Relaxed structures: Re3Ir

Biaxial strain was applied to Re3Ir in the (001) plane. Positive strain is tensile. The atoms and the rest of the lattice relaxed, so that the only stress is the imposed one.

Re3Ir (Pm-3m), unstable to distortion according to a learned potential, relaxed in SCAN (VASP):
{"group": "Pm-3m", "cell": {"a": 3.835}, "sites": [["Ir", "1a", 0, 0, 0], ["Re", "3c", 0, 0.5, 0.5]]}

Re3Ir (Pm-3m), unstable to distortion according to a learned potential, relaxed in HSE06 (VASP):
{"group": "Pm-3m", "cell": {"a": 3.848}, "sites": [["Ir", "1a", 0, 0, 0], ["Re", "3c", 0, 0.5, 0.5]]}

Re3Ir (Pm-3m), -2% biaxial strain in the (001) plane, relaxed in r2SCAN (VASP):
{"group": "P4/mmm", "cell": {"a": 3.797, "c": 3.956}, "sites": [["Ir", "1a", 0, 0, 0], ["Re", "1c", 0.5, 0.5, 0], ["Re", "2e", 0, 0.5, 0.5]]}

Re3Ir (Pm-3m), -2% biaxial strain in the (001) plane, relaxed in PBEsol (ABINIT):
{"group": "P4/mmm", "cell": {"a": 3.784, "c": 3.939}, "sites": [["Ir", "1a", 0, 0, 0], ["Re", "1c", 0.5, 0.5, 0], ["Re", "2e", 0, 0.5, 0.5]]}

Re3Ir (Pm-3m), -2% biaxial strain in the (001) plane, relaxed in SCAN (VASP):
{"group": "P4/mmm", "cell": {"a": 3.758, "c": 3.915}, "sites": [["Ir", "1a", 0, 0, 0], ["Re", "1c", 0.5, 0.5, 0], ["Re", "2e", 0, 0.5, 0.5]]}

Re3Ir (Pm-3m), -2% biaxial strain in the (001) plane, relaxed in HSE06 (VASP):
{"group": "P4/mmm", "cell": {"a": 3.771, "c": 3.938}, "sites": [["Ir", "1a", 0, 0, 0], ["Re", "1c", 0.5, 0.5, 0], ["Re", "2e", 0, 0.5, 0.5]]}

Re3Ir (Pm-3m), -1% biaxial strain in the (001) plane, relaxed in r2SCAN (VASP):
{"group": "P4/mmm", "cell": {"a": 3.835, "c": 3.916}, "sites": [["Ir", "1a", 0, 0, 0], ["Re", "1c", 0.5, 0.5, 0], ["Re", "2e", 0, 0.5, 0.5]]}

Re3Ir (Pm-3m), -1% biaxial strain in the (001) plane, relaxed in PBEsol (ABINIT):
{"group": "P4/mmm", "cell": {"a": 3.822, "c": 3.9}, "sites": [["Ir", "1a", 0, 0, 0], ["Re", "1c", 0.5, 0.5, 0], ["Re", "2e", 0, 0.5, 0.5]]}

Re3Ir (Pm-3m), -1% biaxial strain in the (001) plane, relaxed in SCAN (VASP):
{"group": "P4/mmm", "cell": {"a": 3.796, "c": 3.875}, "sites": [["Ir", "1a", 0, 0, 0], ["Re", "1c", 0.5, 0.5, 0], ["Re", "2e", 0, 0.5, 0.5]]}

Re3Ir (Pm-3m), +1% biaxial strain in the (001) plane, relaxed in r2SCAN (VASP):
{"group": "P4/mmm", "cell": {"a": 3.913, "c": 3.833}, "sites": [["Ir", "1a", 0, 0, 0], ["Re", "1c", 0.5, 0.5, 0], ["Re", "2e", 0, 0.5, 0.5]]}

Re3Ir (Pm-3m), +1% biaxial strain in the (001) plane, relaxed in PBEsol (ABINIT):
{"group": "P4/mmm", "cell": {"a": 3.9, "c": 3.823}, "sites": [["Ir", "1a", 0, 0, 0], ["Re", "1c", 0.5, 0.5, 0], ["Re", "2e", 0, 0.5, 0.5]]}

Re3Ir (Pm-3m), +1% biaxial strain in the (001) plane, relaxed in SCAN (VASP):
{"group": "P4/mmm", "cell": {"a": 3.873, "c": 3.794}, "sites": [["Ir", "1a", 0, 0, 0], ["Re", "1c", 0.5, 0.5, 0], ["Re", "2e", 0, 0.5, 0.5]]}

Re3Ir (Pm-3m), +1% biaxial strain in the (001) plane, relaxed in HSE06 (VASP):
{"group": "P4/mmm", "cell": {"a": 3.886, "c": 3.803}, "sites": [["Ir", "1a", 0, 0, 0], ["Re", "1c", 0.5, 0.5, 0], ["Re", "2e", 0, 0.5, 0.5]]}

Re3Ir (Pm-3m), +2% biaxial strain in the (001) plane, relaxed in r2SCAN (VASP):
{"group": "P4/mmm", "cell": {"a": 3.952, "c": 3.794}, "sites": [["Ir", "1a", 0, 0, 0], ["Re", "1c", 0.5, 0.5, 0], ["Re", "2e", 0, 0.5, 0.5]]}

Re3Ir (Pm-3m), +2% biaxial strain in the (001) plane, relaxed in PBEsol (ABINIT):
{"group": "P4/mmm", "cell": {"a": 3.938, "c": 3.784}, "sites": [["Ir", "1a", 0, 0, 0], ["Re", "1c", 0.5, 0.5, 0], ["Re", "2e", 0, 0.5, 0.5]]}

Re3Ir (Pm-3m), +2% biaxial strain in the (001) plane, relaxed in SCAN (VASP):
{"group": "P4/mmm", "cell": {"a": 3.911, "c": 3.757}, "sites": [["Ir", "1a", 0, 0, 0], ["Re", "1c", 0.5, 0.5, 0], ["Re", "2e", 0, 0.5, 0.5]]}

Re3Ir (Pm-3m), +2% biaxial strain in the (001) plane, relaxed in HSE06 (VASP):
{"group": "P4/mmm", "cell": {"a": 3.924, "c": 3.769}, "sites": [["Ir", "1a", 0, 0, 0], ["Re", "1c", 0.5, 0.5, 0], ["Re", "2e", 0, 0.5, 0.5]]}

Re3Ir (Pm-3m), +2% biaxial strain in the (001) plane, other dimensions held, relaxed in r2SCAN (VASP):
{"group": "P4/mmm", "cell": {"a": 3.952, "c": 3.874}, "sites": [["Ir", "1a", 0, 0, 0], ["Re", "1c", 0.5, 0.5, 0], ["Re", "2e", 0, 0.5, 0.5]]}

Re3Ir (Pm-3m), +2% biaxial strain in the (001) plane, other dimensions held, relaxed in PBEsol (ABINIT):
{"group": "P4/mmm", "cell": {"a": 3.938, "c": 3.861}, "sites": [["Ir", "1a", 0, 0, 0], ["Re", "1c", 0.5, 0.5, 0], ["Re", "2e", 0, 0.5, 0.5]]}

Re3Ir (Pm-3m), +2% biaxial strain in the (001) plane, other dimensions held, relaxed in SCAN (VASP):
{"group": "P4/mmm", "cell": {"a": 3.911, "c": 3.835}, "sites": [["Ir", "1a", 0, 0, 0], ["Re", "1c", 0.5, 0.5, 0], ["Re", "2e", 0, 0.5, 0.5]]}

Re3Ir (Pm-3m), +2% biaxial strain in the (001) plane, other dimensions held, relaxed in HSE06 (VASP):
{"group": "P4/mmm", "cell": {"a": 3.924, "c": 3.848}, "sites": [["Ir", "1a", 0, 0, 0], ["Re", "1c", 0.5, 0.5, 0], ["Re", "2e", 0, 0.5, 0.5]]}
